Computed properties of Au3Cu2 (C2/m)

The starting structure is a calculated one from the Alexandria database (agm003194949).

Our DFT code relaxed the cell in r2SCAN, with our DFT code's soft PAW datasets, plane waves to 500 eV, Gaussian smearing of 0.1 eV. A copy was also relaxed with PBEsol (our DFT code) and the machine-learned potential PET-MAD-S 1.6.

Computing times, on virtual CPUs of a shared AMD EPYC server
Method | k-points | One run
r2SCAN (our DFT code) | 10×10×8 | 92 s on 1 CPU
r2SCAN (VASP) | 10×10×8 | not given
PBEsol (our DFT code) | 10×10×8 | 55 s on 1 CPU
r2SCAN+SOC (our DFT code) | 10×10×8 | 1.8 min on 6 CPUs
HSE06 (our DFT code) | 10×10×8 | 52 s on 8 CPUs
HSE03+SOC (our DFT code) | 10×10×8 | 3.1 min on 16 CPUs
PET-MAD-S 1.6 | n/a | under 1 s on 1 CPU
One run is the wall time to compute the 5-atom cell from scratch, at fixed geometry with those k-points, plus any analysis of its bands, orbitals and charges, which differs between methods.

The density of states is a broadened average over interpolated bands, and can be 20% or more from the value at the Fermi level itself.

data_Au3Cu2
_symmetry_space_group_name_H-M 'C2/m'
_symmetry_Int_Tables_number 12
_cell_length_a 8.475
_cell_length_b 3.999
_cell_length_c 5.918
_cell_angle_alpha 90
_cell_angle_beta 130.52
_cell_angle_gamma 90
loop_
_atom_site_label
_atom_site_fract_x
_atom_site_fract_y
_atom_site_fract_z
Cu1 0.4086 0 0.2116
Au1 0 0 0
Au2 0.2047 0 0.6247

Property | Method and value
Formation energy (eV/atom) | r2SCAN gives −0.028, PBEsol gives −0.026, PET-MAD-S 1.6 gives −0.013
Volume per atom (Å³) | r2SCAN gives 15.25, PBEsol gives 14.88, PET-MAD-S 1.6 gives 15.41
Bulk modulus (GPa) | PBEsol gives 171, PET-MAD-S 1.6 gives 128
Density of states at E_F (states/eV per atom) | r2SCAN gives 0.27, PBEsol gives 0.29
Highest phonon at Γ (cm⁻¹) | PBEsol gives 184, PET-MAD-S 1.6 gives 161

It has no band gap in r2SCAN. It has none in HSE06 or HSE03+SOC either. The force field EAM disagrees on the bulk modulus, giving 214 GPa. Local-orbital PBEsol in the program SIESTA has no result, as it relaxes the parent to another structure.

At 0 K, PBEsol finds no imaginary vibration at the zone centre.